Relaxed structures: Zr5Si3N

In Zr5Si3N, one Zr atom in 20 (8-fold site) was replaced by Nb, Mo or Hf. All runs used one cell of 36 atoms, in which the atoms and the lattice relaxed.

Zr5Si3N (P63/mcm), relaxed in r2SCAN+D3(BJ):
{"group": "P6_3/mcm", "cell": {"a": 7.889, "c": 5.576}, "sites": [["N", "2b", 0, 0, 0], ["Si", "6g", 0, 0.4054, 0.75], ["Zr", "4d", "1/3", "2/3", 0], ["Zr", "6g", 0, 0.2339, 0.25]]}

Nb substituting for Zr (8-fold site) in Zr5Si3N (P63/mcm), 1 in 20, relaxed in r2SCAN:
{"group": "P312", "cell": {"a": 7.909, "c": 11.161}, "sites": [["N", "1a", 0, 0, 0], ["N", "1b", 0, 0, 0.5], ["N", "2g", 0, 0, 0.2494], ["Nb", "1c", "1/3", "2/3", 0], ["Si", "6l", 0.0004, 0.4051, 0.3735], ["Si", "6l", 0.0034, 0.4094, 0.8814], ["Zr", "1d", "1/3", "2/3", 0.5], ["Zr", "1e", "2/3", "1/3", 0], ["Zr", "1f", "2/3", "1/3", 0.5], ["Zr", "2h", "1/3", "2/3", 0.2464], ["Zr", "2i", "2/3", "1/3", 0.2486], ["Zr", "6l", 0.0002, 0.2338, 0.1245], ["Zr", "6l", 0.0005, 0.2342, 0.625]]}

Nb substituting for Zr (8-fold site) in Zr5Si3N (P63/mcm), 1 in 20, relaxed in PBEsol:
{"group": "P312", "cell": {"a": 7.852, "c": 11.052}, "sites": [["N", "1a", 0, 0, 0], ["N", "1b", 0, 0, 0.5], ["N", "2g", 0, 0, 0.2495], ["Nb", "1c", "1/3", "2/3", 0], ["Si", "6l", 0.0004, 0.4054, 0.3737], ["Si", "6l", 0.0033, 0.4095, 0.8809], ["Zr", "1d", "1/3", "2/3", 0.5], ["Zr", "1e", "2/3", "1/3", 0], ["Zr", "1f", "2/3", "1/3", 0.5], ["Zr", "2h", "1/3", "2/3", 0.2468], ["Zr", "2i", "2/3", "1/3", 0.2486], ["Zr", "6l", 0.0001, 0.2334, 0.1246], ["Zr", "6l", 0.0005, 0.2338, 0.6251]]}

Nb substituting for Zr (8-fold site) in Zr5Si3N (P63/mcm), 1 in 20, relaxed in r2SCAN+D3(BJ):
{"group": "P312", "cell": {"a": 7.874, "c": 11.097}, "sites": [["N", "1a", 0, 0, 0], ["N", "1b", 0, 0, 0.5], ["N", "2g", 0, 0, 0.2495], ["Nb", "1c", "1/3", "2/3", 0], ["Si", "6l", 0.0004, 0.4051, 0.3736], ["Si", "6l", 0.0033, 0.4093, 0.8812], ["Zr", "1d", "1/3", "2/3", 0.5], ["Zr", "1e", "2/3", "1/3", 0], ["Zr", "1f", "2/3", "1/3", 0.5], ["Zr", "2h", "1/3", "2/3", 0.2465], ["Zr", "2i", "2/3", "1/3", 0.2487], ["Zr", "6l", 0.0002, 0.2343, 0.1245], ["Zr", "6l", 0.0005, 0.2347, 0.625]]}

Nb substituting for Zr (8-fold site) in Zr5Si3N (P63/mcm), 1 in 20, relaxed in HSE06:
{"group": "P312", "cell": {"a": 7.88, "c": 11.116}, "sites": [["N", "1a", 0, 0, 0], ["N", "1b", 0, 0, 0.5], ["N", "2g", 0, 0, 0.2494], ["Nb", "1c", "1/3", "2/3", 0], ["Si", "6l", 0.0005, 0.4056, 0.3735], ["Si", "6l", 0.0033, 0.4097, 0.8812], ["Zr", "1d", "1/3", "2/3", 0.5], ["Zr", "1e", "2/3", "1/3", 0], ["Zr", "1f", "2/3", "1/3", 0.5], ["Zr", "2h", "1/3", "2/3", 0.2461], ["Zr", "2i", "2/3", "1/3", 0.2487], ["Zr", "6l", 0.0002, 0.2335, 0.1245], ["Zr", "6l", 0.0005, 0.2339, 0.625]]}

Mo substituting for Zr (8-fold site) in Zr5Si3N (P63/mcm), 1 in 20, relaxed in r2SCAN:
{"group": "P312", "cell": {"a": 7.893, "c": 11.141}, "sites": [["Mo", "1c", "1/3", "2/3", 0], ["N", "1a", 0, 0, 0], ["N", "1b", 0, 0, 0.5], ["N", "2g", 0, 0, 0.2488], ["Si", "6l", 0.0008, 0.405, 0.373], ["Si", "6l", 0.0058, 0.4122, 0.8856], ["Zr", "1d", "1/3", "2/3", 0.5], ["Zr", "1e", "2/3", "1/3", 0], ["Zr", "1f", "2/3", "1/3", 0.5], ["Zr", "2h", "1/3", "2/3", 0.2444], ["Zr", "2i", "2/3", "1/3", 0.2481], ["Zr", "6l", 0.0008, 0.2347, 0.6249], ["Zr", "6l", 0.2336, 0.0001, 0.1246]]}

Mo substituting for Zr (8-fold site) in Zr5Si3N (P63/mcm), 1 in 20, relaxed in PBEsol:
{"group": "P312", "cell": {"a": 7.837, "c": 11.03}, "sites": [["Mo", "1c", "1/3", "2/3", 0], ["N", "1a", 0, 0, 0], ["N", "1b", 0, 0, 0.5], ["N", "2g", 0, 0, 0.249], ["Si", "6l", 0.0007, 0.4053, 0.3731], ["Si", "6l", 0.0057, 0.4121, 0.8848], ["Zr", "1d", "1/3", "2/3", 0.5], ["Zr", "1e", "2/3", "1/3", 0], ["Zr", "1f", "2/3", "1/3", 0.5], ["Zr", "2h", "1/3", "2/3", 0.245], ["Zr", "2i", "2/3", "1/3", 0.2481], ["Zr", "6l", 0.0008, 0.2343, 0.6251], ["Zr", "6l", 0.2333, 0.0001, 0.1246]]}

Mo substituting for Zr (8-fold site) in Zr5Si3N (P63/mcm), 1 in 20, relaxed in r2SCAN+D3(BJ):
{"group": "P312", "cell": {"a": 7.858, "c": 11.077}, "sites": [["Mo", "1c", "1/3", "2/3", 0], ["N", "1a", 0, 0, 0], ["N", "1b", 0, 0, 0.5], ["N", "2g", 0, 0, 0.2488], ["Si", "6l", 0.0008, 0.405, 0.3731], ["Si", "6l", 0.0057, 0.4119, 0.8853], ["Zr", "1d", "1/3", "2/3", 0.5], ["Zr", "1e", "2/3", "1/3", 0], ["Zr", "1f", "2/3", "1/3", 0.5], ["Zr", "2h", "1/3", "2/3", 0.2447], ["Zr", "2i", "2/3", "1/3", 0.2481], ["Zr", "6l", 0.0008, 0.2352, 0.625], ["Zr", "6l", 0.234, 0.0002, 0.1246]]}

Mo substituting for Zr (8-fold site) in Zr5Si3N (P63/mcm), 1 in 20, relaxed in HSE06:
{"group": "P312", "cell": {"a": 7.863, "c": 11.095}, "sites": [["Mo", "1c", "1/3", "2/3", 0], ["N", "1a", 0, 0, 0], ["N", "1b", 0, 0, 0.5], ["N", "2g", 0, 0, 0.2487], ["Si", "6l", 0.0009, 0.4055, 0.3731], ["Si", "6l", 0.0056, 0.4123, 0.8851], ["Zr", "1d", "1/3", "2/3", 0.5], ["Zr", "1e", "2/3", "1/3", 0], ["Zr", "1f", "2/3", "1/3", 0.5], ["Zr", "2h", "1/3", "2/3", 0.2441], ["Zr", "2i", "2/3", "1/3", 0.2482], ["Zr", "6l", 0.0007, 0.2346, 0.6249], ["Zr", "6l", 0.2333, 0.0001, 0.1246]]}

Hf substituting for Zr (8-fold site) in Zr5Si3N (P63/mcm), 1 in 20, relaxed in r2SCAN:
{"group": "P312", "cell": {"a": 7.918, "c": 11.207}, "sites": [["Hf", "1c", "1/3", "2/3", 0], ["N", "1a", 0, 0, 0], ["N", "1b", 0, 0, 0.5], ["N", "2g", 0, 0, 0.2499], ["Si", "6l", 0.0012, 0.4065, 0.8766], ["Si", "6l", 0.4053, 0.0001, 0.3749], ["Zr", "1d", "1/3", "2/3", 0.5], ["Zr", "1e", "2/3", "1/3", 0], ["Zr", "1f", "2/3", "1/3", 0.5], ["Zr", "2h", "1/3", "2/3", 0.2502], ["Zr", "2i", "2/3", "1/3", 0.2495], ["Zr", "6l", 0.0001, 0.2336, 0.6251], ["Zr", "6l", 0.2337, 0, 0.1248]]}

Hf substituting for Zr (8-fold site) in Zr5Si3N (P63/mcm), 1 in 20, relaxed in PBEsol:
{"group": "P312", "cell": {"a": 7.862, "c": 11.096}, "sites": [["Hf", "1c", "1/3", "2/3", 0], ["N", "1a", 0, 0, 0], ["N", "1b", 0, 0, 0.5], ["N", "2g", 0, 0, 0.2499], ["Si", "6l", 0.001, 0.4066, 0.8762], ["Si", "6l", 0.4057, 0.0001, 0.3749], ["Zr", "1d", "1/3", "2/3", 0.5], ["Zr", "1e", "2/3", "1/3", 0], ["Zr", "1f", "2/3", "1/3", 0.5], ["Zr", "2h", "1/3", "2/3", 0.2502], ["Zr", "2i", "2/3", "1/3", 0.2496], ["Zr", "6l", 0.0001, 0.2332, 0.6251], ["Zr", "6l", 0.2332, 0.0001, 0.1249]]}

Hf substituting for Zr (8-fold site) in Zr5Si3N (P63/mcm), 1 in 20, relaxed in r2SCAN+D3(BJ):
{"group": "P312", "cell": {"a": 7.884, "c": 11.142}, "sites": [["Hf", "1c", "1/3", "2/3", 0], ["N", "1a", 0, 0, 0], ["N", "1b", 0, 0, 0.5], ["N", "2g", 0, 0, 0.2499], ["Si", "6l", 0.0012, 0.4065, 0.8765], ["Si", "6l", 0.4053, 0.0001, 0.3749], ["Zr", "1d", "1/3", "2/3", 0.5], ["Zr", "1e", "2/3", "1/3", 0], ["Zr", "1f", "2/3", "1/3", 0.5], ["Zr", "2h", "1/3", "2/3", 0.2502], ["Zr", "2i", "2/3", "1/3", 0.2495], ["Zr", "6l", 0.0001, 0.234, 0.6251], ["Zr", "6l", 0.2341, 0, 0.1248]]}

Hf substituting for Zr (8-fold site) in Zr5Si3N (P63/mcm), 1 in 20, relaxed in HSE06:
{"group": "P312", "cell": {"a": 7.891, "c": 11.165}, "sites": [["Hf", "1c", "1/3", "2/3", 0], ["N", "1a", 0, 0, 0], ["N", "1b", 0, 0, 0.5], ["N", "2g", 0, 0, 0.2499], ["Si", "6l", 0.0008, 0.4066, 0.876], ["Si", "6l", 0.4059, 0.0001, 0.375], ["Zr", "1d", "1/3", "2/3", 0.5], ["Zr", "1e", "2/3", "1/3", 0], ["Zr", "1f", "2/3", "1/3", 0.5], ["Zr", "2h", "1/3", "2/3", 0.2504], ["Zr", "2i", "2/3", "1/3", 0.2496], ["Zr", "6l", 0, 0.2332, 0.6251], ["Zr", "6l", 0.2333, 0, 0.1248]]}
